Relaxed structures: SiGe

Hydrostatic pressure was applied to SiGe. The atoms and the lattice relaxed at each pressure.

SiGe (Fmmm), relaxed in BEEF-vdW (VASP):
{"group": "Fmmm", "cell": {"a": 3.961, "b": 9.583, "c": 9.837}, "sites": [["Ge", "8i", 0, 0, 0.1754], ["Si", "8h", 0, 0.1818, 0]]}

SiGe (Fmmm), relaxed in MS2 (GPAW):
{"group": "Fmmm", "cell": {"a": 3.915, "b": 9.514, "c": 9.7}, "sites": [["Ge", "8i", 0, 0, 0.1759], ["Si", "8h", 0, 0.1814, 0]]}

SiGe (Fmmm), relaxed in M06-SX (VASP):
{"group": "Fmmm", "cell": {"a": 3.902, "b": 9.395, "c": 9.674}, "sites": [["Ge", "8i", 0, 0, 0.1765], ["Si", "8h", 0, 0.181, 0]]}

SiGe (Fmmm), at 1 GPa, relaxed in r2SCAN (VASP):
{"group": "Fmmm", "cell": {"a": 3.902, "b": 9.451, "c": 9.668}, "sites": [["Ge", "8i", 0, 0, 0.1763], ["Si", "8h", 0, 0.1813, 0]]}

SiGe (Fmmm), at 1 GPa, relaxed in PBEsol (Quantum ESPRESSO):
{"group": "Fmmm", "cell": {"a": 3.898, "b": 9.434, "c": 9.668}, "sites": [["Ge", "8i", 0, 0, 0.1763], ["Si", "8h", 0, 0.1812, 0]]}

SiGe (Fmmm), at 1 GPa, relaxed in LDA (GPAW):
{"group": "Fmmm", "cell": {"a": 3.877, "b": 9.396, "c": 9.608}, "sites": [["Ge", "8i", 0, 0, 0.1764], ["Si", "8h", 0, 0.1813, 0]]}

SiGe (Fmmm), at 1 GPa, relaxed in BEEF-vdW (VASP):
{"group": "Fmmm", "cell": {"a": 3.944, "b": 9.53, "c": 9.79}, "sites": [["Ge", "8i", 0, 0, 0.1756], ["Si", "8h", 0, 0.1819, 0]]}

SiGe (Fmmm), at 1 GPa, relaxed in MS2 (GPAW):
{"group": "Fmmm", "cell": {"a": 3.902, "b": 9.471, "c": 9.661}, "sites": [["Ge", "8i", 0, 0, 0.1761], ["Si", "8h", 0, 0.1815, 0]]}

SiGe (Fmmm), at 1 GPa, relaxed in HSE06 (VASP):
{"group": "Fmmm", "cell": {"a": 3.903, "b": 9.445, "c": 9.679}, "sites": [["Ge", "8i", 0, 0, 0.1763], ["Si", "8h", 0, 0.1812, 0]]}

SiGe (Fmmm), at 1 GPa, relaxed in M06-SX (VASP):
{"group": "Fmmm", "cell": {"a": 3.889, "b": 9.348, "c": 9.639}, "sites": [["Ge", "8i", 0, 0, 0.1766], ["Si", "8h", 0, 0.1811, 0]]}

SiGe (Fmmm), at 2 GPa, relaxed in r2SCAN (VASP):
{"group": "Fmmm", "cell": {"a": 3.889, "b": 9.405, "c": 9.631}, "sites": [["Ge", "8i", 0, 0, 0.1765], ["Si", "8h", 0, 0.1814, 0]]}

SiGe (Fmmm), at 2 GPa, relaxed in PBEsol (Quantum ESPRESSO):
{"group": "Fmmm", "cell": {"a": 3.885, "b": 9.386, "c": 9.631}, "sites": [["Ge", "8i", 0, 0, 0.1765], ["Si", "8h", 0, 0.1812, 0]]}

SiGe (Fmmm), at 2 GPa, relaxed in LDA (GPAW):
{"group": "Fmmm", "cell": {"a": 3.865, "b": 9.35, "c": 9.573}, "sites": [["Ge", "8i", 0, 0, 0.1765], ["Si", "8h", 0, 0.1814, 0]]}

SiGe (Fmmm), at 2 GPa, relaxed in BEEF-vdW (VASP):
{"group": "Fmmm", "cell": {"a": 3.929, "b": 9.478, "c": 9.745}, "sites": [["Ge", "8i", 0, 0, 0.1757], ["Si", "8h", 0, 0.182, 0]]}

SiGe (Fmmm), at 2 GPa, relaxed in MS2 (GPAW):
{"group": "Fmmm", "cell": {"a": 3.889, "b": 9.429, "c": 9.623}, "sites": [["Ge", "8i", 0, 0, 0.1762], ["Si", "8h", 0, 0.1816, 0]]}

SiGe (Fmmm), at 2 GPa, relaxed in HSE06 (VASP):
{"group": "Fmmm", "cell": {"a": 3.89, "b": 9.403, "c": 9.642}, "sites": [["Ge", "8i", 0, 0, 0.1764], ["Si", "8h", 0, 0.1813, 0]]}

SiGe (Fmmm), at 2 GPa, relaxed in M06-SX (VASP):
{"group": "Fmmm", "cell": {"a": 3.877, "b": 9.303, "c": 9.607}, "sites": [["Ge", "8i", 0, 0, 0.1768], ["Si", "8h", 0, 0.1812, 0]]}

SiGe (Fmmm), at 3 GPa, relaxed in r2SCAN (VASP):
{"group": "Fmmm", "cell": {"a": 3.877, "b": 9.363, "c": 9.595}, "sites": [["Ge", "8i", 0, 0, 0.1766], ["Si", "8h", 0, 0.1814, 0]]}

SiGe (Fmmm), at 3 GPa, relaxed in PBEsol (Quantum ESPRESSO):
{"group": "Fmmm", "cell": {"a": 3.872, "b": 9.338, "c": 9.597}, "sites": [["Ge", "8i", 0, 0, 0.1766], ["Si", "8h", 0, 0.1813, 0]]}

SiGe (Fmmm), at 3 GPa, relaxed in LDA (GPAW):
{"group": "Fmmm", "cell": {"a": 3.853, "b": 9.305, "c": 9.539}, "sites": [["Ge", "8i", 0, 0, 0.1767], ["Si", "8h", 0, 0.1815, 0]]}

SiGe (Fmmm), at 3 GPa, relaxed in BEEF-vdW (VASP):
{"group": "Fmmm", "cell": {"a": 3.915, "b": 9.429, "c": 9.704}, "sites": [["Ge", "8i", 0, 0, 0.1759], ["Si", "8h", 0, 0.182, 0]]}

SiGe (Fmmm), at 3 GPa, relaxed in MS2 (GPAW):
{"group": "Fmmm", "cell": {"a": 3.877, "b": 9.389, "c": 9.588}, "sites": [["Ge", "8i", 0, 0, 0.1763], ["Si", "8h", 0, 0.1816, 0]]}

SiGe (Fmmm), at 3 GPa, relaxed in HSE06 (VASP):
{"group": "Fmmm", "cell": {"a": 3.878, "b": 9.36, "c": 9.607}, "sites": [["Ge", "8i", 0, 0, 0.1765], ["Si", "8h", 0, 0.1813, 0]]}

SiGe (Fmmm), at 3 GPa, relaxed in M06-SX (VASP):
{"group": "Fmmm", "cell": {"a": 3.864, "b": 9.252, "c": 9.573}, "sites": [["Ge", "8i", 0, 0, 0.1769], ["Si", "8h", 0, 0.1812, 0]]}
